Relaxed structures: HfTaGe

In HfTaGe, one Ge atom in 10 was replaced by Si, Zn or Pb. All runs used one cell of 30 atoms, in which the atoms and the lattice relaxed.

HfTaGe (I4/mmm), relaxed in r2SCAN+rVV10:
{"group": "I4/mmm", "cell": {"a": 3.842, "c": 14.68}, "sites": [["Ge", "4e", 0, 0, 0.3642], ["Hf", "4e", 0, 0, 0.1764], ["Ta", "4c", 0, 0.5, 0]]}

HfTaGe (I4/mmm), relaxed in HSE06:
{"group": "I4/mmm", "cell": {"a": 3.857, "c": 14.73}, "sites": [["Ge", "4e", 0, 0, 0.365], ["Hf", "4e", 0, 0, 0.1766], ["Ta", "4c", 0, 0.5, 0]]}

Si substituting for Ge in HfTaGe (I4/mmm), 1 in 10, relaxed in r2SCAN:
{"group": "I4", "cell": {"a": 8.609, "c": 14.706}, "sites": [["Ge", "2a", 0, 0, 0.1643], ["Ge", "8c", 0.0989, 0.3002, 0.936], ["Ge", "8c", 0.1, 0.2999, 0.6644], ["Hf", "2a", 0, 0, 0.6208], ["Hf", "2a", 0, 0, 0.9764], ["Hf", "8c", 0.0991, 0.2967, 0.4762], ["Hf", "8c", 0.1001, 0.3001, 0.1238], ["Si", "2a", 0, 0, 0.433], ["Ta", "4b", 0, 0.5, 0.3002], ["Ta", "8c", 0.0998, 0.8004, 0.3008], ["Ta", "8c", 0.1002, 0.8002, 0.8001]]}

Si substituting for Ge in HfTaGe (I4/mmm), 1 in 10, relaxed in PBEsol:
{"group": "I4", "cell": {"a": 8.554, "c": 14.622}, "sites": [["Ge", "2a", 0, 0, 0.1643], ["Ge", "8c", 0.0989, 0.3002, 0.936], ["Ge", "8c", 0.1, 0.2998, 0.6643], ["Hf", "2a", 0, 0, 0.6207], ["Hf", "2a", 0, 0, 0.9767], ["Hf", "8c", 0.0992, 0.2969, 0.4764], ["Hf", "8c", 0.1, 0.3001, 0.1236], ["Si", "2a", 0, 0, 0.4332], ["Ta", "4b", 0, 0.5, 0.3001], ["Ta", "8c", 0.0998, 0.8004, 0.3007], ["Ta", "8c", 0.1002, 0.8002, 0.8001]]}

Si substituting for Ge in HfTaGe (I4/mmm), 1 in 10, relaxed in r2SCAN+rVV10:
{"group": "I4", "cell": {"a": 8.583, "c": 14.665}, "sites": [["Ge", "2a", 0, 0, 0.1642], ["Ge", "8c", 0.099, 0.3002, 0.9361], ["Ge", "8c", 0.1, 0.2999, 0.6643], ["Hf", "2a", 0, 0, 0.6208], ["Hf", "2a", 0, 0, 0.9765], ["Hf", "8c", 0.0991, 0.2969, 0.4763], ["Hf", "8c", 0.1001, 0.3001, 0.1238], ["Si", "2a", 0, 0, 0.4332], ["Ta", "4b", 0, 0.5, 0.3001], ["Ta", "8c", 0.0997, 0.8004, 0.3008], ["Ta", "8c", 0.1002, 0.8002, 0.8001]]}

Si substituting for Ge in HfTaGe (I4/mmm), 1 in 10, relaxed in HSE06:
{"group": "I4", "cell": {"a": 8.618, "c": 14.713}, "sites": [["Ge", "2a", 0, 0, 0.165], ["Ge", "8c", 0.099, 0.3002, 0.9353], ["Ge", "8c", 0.1, 0.2999, 0.6651], ["Hf", "2a", 0, 0, 0.6208], ["Hf", "2a", 0, 0, 0.9767], ["Hf", "8c", 0.0991, 0.2969, 0.4764], ["Hf", "8c", 0.1001, 0.3001, 0.1236], ["Si", "2a", 0, 0, 0.4325], ["Ta", "4b", 0, 0.5, 0.3001], ["Ta", "8c", 0.0997, 0.8004, 0.3008], ["Ta", "8c", 0.1002, 0.8002, 0.8001]]}

Zn substituting for Ge in HfTaGe (I4/mmm), 1 in 10, relaxed in r2SCAN:
{"group": "I4", "cell": {"a": 8.611, "c": 14.745}, "sites": [["Ge", "2a", 0, 0, 0.1645], ["Ge", "8c", 0.0997, 0.2998, 0.664], ["Ge", "8c", 0.1012, 0.3006, 0.936], ["Hf", "2a", 0, 0, 0.6237], ["Hf", "2a", 0, 0, 0.9762], ["Hf", "8c", 0.0999, 0.3001, 0.1236], ["Hf", "8c", 0.1003, 0.2999, 0.4765], ["Ta", "4b", 0, 0.5, 0.3001], ["Ta", "8c", 0.0996, 0.7998, 0.8003], ["Ta", "8c", 0.1003, 0.8004, 0.2996], ["Zn", "2a", 0, 0, 0.4356]]}

Zn substituting for Ge in HfTaGe (I4/mmm), 1 in 10, relaxed in PBEsol:
{"group": "I4", "cell": {"a": 8.557, "c": 14.645}, "sites": [["Ge", "2a", 0, 0, 0.1643], ["Ge", "8c", 0.0997, 0.2997, 0.6638], ["Ge", "8c", 0.1013, 0.3006, 0.9362], ["Hf", "2a", 0, 0, 0.6235], ["Hf", "2a", 0, 0, 0.9762], ["Hf", "8c", 0.0999, 0.3001, 0.1235], ["Hf", "8c", 0.1003, 0.3002, 0.4765], ["Ta", "4b", 0, 0.5, 0.3001], ["Ta", "8c", 0.0996, 0.7998, 0.8003], ["Ta", "8c", 0.1002, 0.8004, 0.2996], ["Zn", "2a", 0, 0, 0.4359]]}

Zn substituting for Ge in HfTaGe (I4/mmm), 1 in 10, relaxed in r2SCAN+rVV10:
{"group": "I4", "cell": {"a": 8.582, "c": 14.713}, "sites": [["Ge", "2a", 0, 0, 0.1645], ["Ge", "8c", 0.0996, 0.2997, 0.664], ["Ge", "8c", 0.1012, 0.3006, 0.936], ["Hf", "2a", 0, 0, 0.6233], ["Hf", "2a", 0, 0, 0.9765], ["Hf", "8c", 0.0998, 0.3001, 0.1233], ["Hf", "8c", 0.1002, 0.2999, 0.4767], ["Ta", "4b", 0, 0.5, 0.3001], ["Ta", "8c", 0.0995, 0.7998, 0.8004], ["Ta", "8c", 0.1003, 0.8004, 0.2996], ["Zn", "2a", 0, 0, 0.4355]]}

Zn substituting for Ge in HfTaGe (I4/mmm), 1 in 10, relaxed in HSE06:
{"group": "I4", "cell": {"a": 8.618, "c": 14.772}, "sites": [["Ge", "2a", 0, 0, 0.1652], ["Ge", "8c", 0.0996, 0.2999, 0.6647], ["Ge", "8c", 0.1017, 0.3006, 0.9351], ["Hf", "2a", 0, 0, 0.6242], ["Hf", "2a", 0, 0, 0.9765], ["Hf", "8c", 0.0999, 0.3002, 0.123], ["Hf", "8c", 0.1006, 0.301, 0.477], ["Ta", "4b", 0, 0.5, 0.3001], ["Ta", "8c", 0.0994, 0.7996, 0.8003], ["Ta", "8c", 0.1004, 0.8004, 0.2994], ["Zn", "2a", 0, 0, 0.4355]]}

Pb substituting for Ge in HfTaGe (I4/mmm), 1 in 10, relaxed in r2SCAN:
{"group": "I4", "cell": {"a": 8.668, "c": 14.804}, "sites": [["Ge", "2a", 0, 0, 0.1637], ["Ge", "8c", 0.1, 0.3008, 0.664], ["Ge", "8c", 0.105, 0.2986, 0.9346], ["Hf", "2a", 0, 0, 0.6344], ["Hf", "2a", 0, 0, 0.9757], ["Hf", "8c", 0.0997, 0.2996, 0.1232], ["Hf", "8c", 0.1035, 0.314, 0.4768], ["Pb", "2a", 0, 0, 0.4436], ["Ta", "4b", 0, 0.5, 0.2997], ["Ta", "8c", 0.0985, 0.7991, 0.8], ["Ta", "8c", 0.1013, 0.7989, 0.2972]]}

Pb substituting for Ge in HfTaGe (I4/mmm), 1 in 10, relaxed in PBEsol:
{"group": "I4", "cell": {"a": 8.611, "c": 14.718}, "sites": [["Ge", "2a", 0, 0, 0.1635], ["Ge", "8c", 0.1001, 0.301, 0.664], ["Ge", "8c", 0.1054, 0.2985, 0.9346], ["Hf", "2a", 0, 0, 0.6345], ["Hf", "2a", 0, 0, 0.9758], ["Hf", "8c", 0.0999, 0.2997, 0.1229], ["Hf", "8c", 0.1033, 0.3143, 0.4771], ["Pb", "2a", 0, 0, 0.4436], ["Ta", "4b", 0, 0.5, 0.2998], ["Ta", "8c", 0.0984, 0.799, 0.8], ["Ta", "8c", 0.1013, 0.7989, 0.2972]]}

Pb substituting for Ge in HfTaGe (I4/mmm), 1 in 10, relaxed in r2SCAN+rVV10:
{"group": "I4", "cell": {"a": 8.64, "c": 14.761}, "sites": [["Ge", "2a", 0, 0, 0.1636], ["Ge", "8c", 0.1, 0.3009, 0.6639], ["Ge", "8c", 0.105, 0.2986, 0.9347], ["Hf", "2a", 0, 0, 0.6342], ["Hf", "2a", 0, 0, 0.9758], ["Hf", "8c", 0.0998, 0.2996, 0.1231], ["Hf", "8c", 0.1034, 0.3138, 0.4769], ["Pb", "2a", 0, 0, 0.4435], ["Ta", "4b", 0, 0.5, 0.2998], ["Ta", "8c", 0.0985, 0.7991, 0.8], ["Ta", "8c", 0.1013, 0.7989, 0.2972]]}

Pb substituting for Ge in HfTaGe (I4/mmm), 1 in 10, relaxed in HSE06:
{"group": "I4", "cell": {"a": 8.674, "c": 14.813}, "sites": [["Ge", "2a", 0, 0, 0.1645], ["Ge", "8c", 0.0999, 0.3009, 0.6648], ["Ge", "8c", 0.1047, 0.2988, 0.9339], ["Hf", "2a", 0, 0, 0.6336], ["Hf", "2a", 0, 0, 0.9761], ["Hf", "8c", 0.0998, 0.2995, 0.1229], ["Hf", "8c", 0.1034, 0.3133, 0.4772], ["Pb", "2a", 0, 0, 0.4425], ["Ta", "4b", 0, 0.5, 0.2998], ["Ta", "8c", 0.0986, 0.7992, 0.7999], ["Ta", "8c", 0.1013, 0.7989, 0.2973]]}
